Relaxed structures: Ga3AlSb4

One point defect at a time was put into Ga3AlSb4: Sb vacancy (next to 2 Al and 2 Ga); Ga interstitial; F interstitial. The perfect cell has 32 atoms. Its lattice was held, and the atoms relaxed.

A neutral Sb vacancy (next to 2 Al and 2 Ga) in Ga3AlSb4 (P-4m2), 32-atom cell, relaxed in r2SCAN:
31
Lattice="0 8.6993 0 -8.6993 0 0 4.3496 4.3496 12.2595" pbc="T T T"
Ga -4.404 4.323 0.077
Ga -8.645 4.373 0.077
Sb -4.486 2.112 1.603
Sb 0.045 2.145 1.566
Sb -4.394 6.551 1.566
Sb 0.137 6.584 1.603
Ga -2.208 2.187 2.969
Ga -2.141 6.509 2.969
Ga -6.612 1.894 3.366
Ga -6.436 6.802 3.366
Sb -6.524 4.348 4.534
Sb -2.175 8.698 4.493
Sb -2.175 4.348 4.551
Al -4.408 8.634 6.002
Al 0.059 8.762 6.002
Al -4.376 4.319 6.085
Al 0.027 4.377 6.085
Sb -4.377 6.512 7.62
Sb 0.059 6.592 7.593
Sb -4.408 10.803 7.593
Sb 0.028 10.883 7.62
Ga -2.156 6.571 9.129
Ga -2.193 10.825 9.129
Ga 2.185 6.556 9.221
Ga 2.166 10.84 9.221
Sb -2.175 4.348 10.643
Sb 2.175 4.348 10.715
Sb -2.175 8.698 10.723
Sb 2.175 8.698 10.817
Ga -0.009 4.342 12.241
Ga -4.34 4.354 12.241

A neutral Sb vacancy (next to 2 Al and 2 Ga) in Ga3AlSb4 (P-4m2), 32-atom cell, relaxed in PBEsol:
31
Lattice="0 8.6725 0 -8.6725 0 0 4.3363 4.3363 12.2038" pbc="T T T"
Ga -4.426 4.244 0.145
Ga -8.582 4.425 0.145
Sb -0.047 2.153 1.564
Sb -4.288 6.516 1.564
Sb -4.649 2.03 1.708
Sb 0.314 6.639 1.708
Ga -2.304 2.138 2.981
Ga -2.032 6.531 2.981
Ga -6.875 1.781 3.539
Ga -6.133 6.888 3.539
Sb -6.504 4.335 4.503
Sb -2.168 4.335 4.543
Sb -2.168 8.671 4.555
Al -4.651 8.358 5.695
Al 0.316 8.984 5.695
Al -4.38 4.207 6.098
Al 0.044 4.463 6.098
Sb 0.135 6.785 7.452
Sb -4.47 10.557 7.452
Sb -4.347 6.44 7.578
Sb 0.012 10.901 7.578
Ga -2.088 6.592 9.006
Ga -2.247 10.75 9.006
Ga 2.191 6.551 9.176
Ga 2.145 10.791 9.176
Sb -2.168 4.335 10.511
Sb 2.168 4.335 10.675
Sb -2.168 8.671 10.675
Sb 2.168 8.671 10.846
Ga -4.293 4.352 12.179
Ga -0.043 12.99 12.179

A neutral Sb vacancy (next to 2 Al and 2 Ga) in Ga3AlSb4 (P-4m2), 32-atom cell, relaxed in r2SCAN+D4:
31
Lattice="0 8.6633 0 -8.6633 0 0 4.3317 4.3317 12.2086" pbc="T T T"
Ga -4.398 4.289 0.097
Ga -8.597 4.372 0.097
Sb -4.509 2.081 1.624
Sb 0.021 2.137 1.562
Sb -4.352 6.523 1.562
Sb 0.178 6.579 1.624
Ga -2.225 2.166 2.966
Ga -2.106 6.495 2.966
Ga -6.647 1.868 3.389
Ga -6.348 6.792 3.389
Sb -6.497 4.33 4.525
Sb -2.166 4.33 4.536
Sb -2.166 8.662 4.497
Al -4.48 8.544 5.9
Al 0.149 8.78 5.9
Al -4.358 4.277 6.075
Al 0.027 4.383 6.075
Sb 0.08 6.619 7.536
Sb -4.411 10.704 7.536
Sb -4.359 6.477 7.586
Sb 0.028 10.847 7.586
Ga -2.132 6.559 9.067
Ga -2.199 10.764 9.067
Ga 2.18 6.532 9.187
Ga 2.152 10.792 9.187
Sb -2.166 4.33 10.568
Sb 2.166 4.33 10.676
Sb -2.166 8.662 10.68
Sb 2.166 8.662 10.8
Ga -4.31 4.34 12.184
Ga -0.021 12.984 12.184

A neutral Ga interstitial in Ga3AlSb4 (P-4m2), 32-atom cell, relaxed in r2SCAN:
33
Lattice="0 8.6993 0 -8.6993 0 0 4.3496 4.3496 12.2595" pbc="T T T"
Ga -4.278 0.024 0.002
Ga -0.074 0.024 0.002
Ga -4.339 4.374 0.027
Ga -0.013 4.374 0.027
Sb -4.314 2.23 1.582
Sb -0.038 2.23 1.582
Sb -4.314 6.517 1.582
Sb -0.038 6.517 1.582
Ga -6.526 8.724 1.591
Ga -2.176 2.21 3.141
Ga -2.176 6.538 3.141
Ga -6.526 2.259 3.163
Ga -6.526 6.488 3.163
Sb -2.176 8.724 4.635
Sb -6.526 4.374 4.742
Sb -2.176 4.374 4.666
Sb -6.526 8.724 4.709
Al -4.324 4.374 6.224
Al -0.028 4.374 6.224
Al -4.321 8.724 6.196
Al -0.031 8.724 6.196
Sb -4.338 6.558 7.728
Sb -0.014 6.558 7.728
Sb -4.338 10.889 7.728
Sb -0.014 10.889 7.728
Ga 2.174 6.58 9.217
Ga 2.174 10.867 9.217
Ga -2.176 6.576 9.261
Ga -2.176 10.871 9.261
Sb -2.176 4.374 10.746
Sb 2.174 4.374 10.68
Sb -2.176 8.724 10.801
Sb 2.174 8.724 10.766

A neutral Ga interstitial in Ga3AlSb4 (P-4m2), 32-atom cell, relaxed in PBEsol:
33
Lattice="0 8.6725 0 -8.6725 0 0 4.3363 4.3363 12.2038" pbc="T T T"
Ga -4.329 4.36 0.033
Ga -0.01 4.36 0.033
Sb -4.308 2.217 1.575
Sb -0.03 2.217 1.575
Sb -4.308 6.504 1.575
Sb -0.03 6.504 1.575
Ga -6.506 8.697 1.581
Ga -2.169 2.199 3.119
Ga -2.169 6.521 3.119
Ga -6.506 2.261 3.158
Ga -6.506 6.459 3.158
Sb -2.169 4.36 4.632
Sb -2.169 8.697 4.606
Sb -6.506 4.36 4.739
Sb -6.506 8.697 4.68
Al -4.3 4.36 6.202
Al -0.039 4.36 6.202
Al -4.306 8.697 6.163
Al -0.033 8.697 6.163
Sb -4.321 6.541 7.697
Sb -0.017 6.541 7.697
Sb -4.321 10.853 7.697
Sb -0.017 10.853 7.697
Ga -2.169 6.558 9.225
Ga 2.167 6.569 9.171
Ga -2.169 10.836 9.225
Ga 2.167 10.825 9.171
Sb 2.167 4.36 10.612
Sb -2.169 4.36 10.7
Sb 2.167 8.697 10.726
Sb -2.169 8.697 10.757
Ga 0.079 4.36 12.195
Ga 4.255 4.36 12.195

A neutral Ga interstitial in Ga3AlSb4 (P-4m2), 32-atom cell, relaxed in r2SCAN+D4:
33
Lattice="0 8.6633 0 -8.6633 0 0 4.3317 4.3317 12.2086" pbc="T T T"
Ga -4.258 0.024 0.002
Ga -0.076 0.024 0.002
Ga -4.32 4.356 0.027
Ga -0.014 4.356 0.027
Sb -4.295 2.222 1.575
Sb -0.039 2.222 1.575
Sb -4.295 6.49 1.575
Sb -0.039 6.49 1.575
Ga -6.499 8.687 1.584
Ga -2.167 2.201 3.127
Ga -6.499 2.251 3.149
Ga -6.499 6.46 3.149
Ga -2.167 6.51 3.127
Sb -2.167 4.356 4.646
Sb -2.167 8.687 4.612
Sb -6.499 4.356 4.724
Sb -6.499 8.687 4.689
Al -4.305 4.356 6.2
Al -0.029 4.356 6.2
Al -4.303 8.687 6.169
Al -0.031 8.687 6.169
Sb -4.319 6.531 7.697
Sb -0.015 6.531 7.697
Sb -4.319 10.843 7.697
Sb -0.015 10.843 7.697
Ga -2.167 6.549 9.224
Ga 2.165 6.554 9.178
Ga -2.167 10.826 9.224
Ga 2.165 10.821 9.178
Sb 2.165 4.356 10.633
Sb -2.167 4.356 10.703
Sb 2.165 8.687 10.722
Sb -2.167 8.687 10.758

A neutral F interstitial in Ga3AlSb4 (P-4m2), 32-atom cell, spin-polarized, relaxed in r2SCAN:
33
Lattice="0 8.6993 0 -8.6993 0 0 4.3496 4.3496 12.2595" pbc="T T T"
Ga -8.629 0 0.001
Ga -4.236 8.699 0.06
Sb -4.26 2.204 1.515
Sb 0.015 2.212 1.478
Sb -4.26 6.495 1.516
Sb 0.015 6.487 1.477
Ga -6.468 2.288 2.956
Ga -6.469 6.413 2.956
Ga -2.127 2.17 3.074
Ga -2.126 6.529 3.074
Sb -7.155 8.701 4.016
Sb -2.084 4.35 4.579
Sb -6.436 4.351 4.624
Sb -2.381 8.699 4.61
Al 0.065 4.35 6.135
Al -4.226 4.35 6.142
Al -0.131 8.7 6.079
F -5.964 8.695 6.35
Al -4.27 8.699 6.502
Sb 0.107 6.535 7.642
Sb 0.107 10.864 7.643
Sb -4.154 6.422 7.798
Sb -4.155 10.976 7.796
Ga 2.281 6.5 9.178
Ga 2.281 10.899 9.178
Ga -1.984 6.484 9.279
Ga -1.986 10.915 9.279
Sb 2.201 8.699 10.645
Sb 2.237 4.35 10.739
Sb -2.116 8.699 10.738
Sb -2.04 4.35 10.824
Ga -4.367 8.698 12.173
Ga 0.07 8.7 12.221

A neutral F interstitial in Ga3AlSb4 (P-4m2), 32-atom cell, spin-polarized, relaxed in r2SCAN+D4:
33
Lattice="0 8.6633 0 -8.6633 0 0 4.3317 4.3317 12.2086" pbc="T T T"
Ga -4.22 8.663 0.06
Sb -4.239 2.199 1.503
Sb 0.014 2.199 1.47
Sb -4.239 6.465 1.503
Sb 0.015 6.464 1.47
Ga -6.439 2.281 2.936
Ga -6.438 6.382 2.936
Ga -2.118 2.155 3.061
Ga -2.118 6.508 3.061
Sb -7.069 8.663 4.022
Sb -6.412 4.331 4.601
Sb -2.073 4.332 4.551
Sb -2.386 8.663 4.596
Al -0.125 8.663 6.044
Al -4.207 4.332 6.105
Al 0.062 4.332 6.108
F -5.988 8.663 6.436
Al -4.285 8.664 6.48
Sb 0.108 6.51 7.607
Sb 0.108 10.817 7.607
Sb -4.133 6.39 7.758
Sb -4.133 10.937 7.759
Ga 2.275 6.469 9.133
Ga 2.275 10.857 9.133
Ga -1.973 6.458 9.237
Ga -1.973 10.869 9.237
Sb 2.196 8.663 10.591
Sb 2.226 4.332 10.693
Sb -2.11 8.663 10.692
Sb -2.03 4.332 10.776
Ga -4.351 8.663 12.124
Ga -4.261 4.332 12.203
Ga 0.074 8.663 12.159
